Relaxed structures: TiC

Films of TiC with (001) faces were cut to different thicknesses. Each has the bulk's composition, and bare surfaces. The in-plane lattice was held at the bulk's, and all atoms relaxed.

The (001) surface of TiC (Fm-3m), 4.3 Å film, relaxed in PBEsol (VASP):
4
Lattice="3.0368 0 0 0 3.0368 0 0 0 15.149" pbc="T T F"
C 0 0 6.498
Ti 1.518 1.518 6.565
Ti 0 0 8.584
C 1.518 1.518 8.651

The (001) surface of TiC (Fm-3m), 17.2 Å film, relaxed in PBEsol (VASP):
16
Lattice="3.0368 0 0 0 3.0368 0 0 0 28.0428" pbc="T T F"
C 0 0 6.473
Ti 1.518 1.518 6.584
C 1.518 1.518 8.645
Ti 0 0 8.675
C 0 0 10.79
Ti 1.518 1.518 10.81
C 1.518 1.518 12.948
Ti 0 0 12.951
C 0 0 15.094
Ti 1.518 1.518 15.092
Ti 0 0 17.233
C 1.518 1.518 17.253
C 0 0 19.398
Ti 1.518 1.518 19.368
Ti 0 0 21.459
C 1.518 1.518 21.57
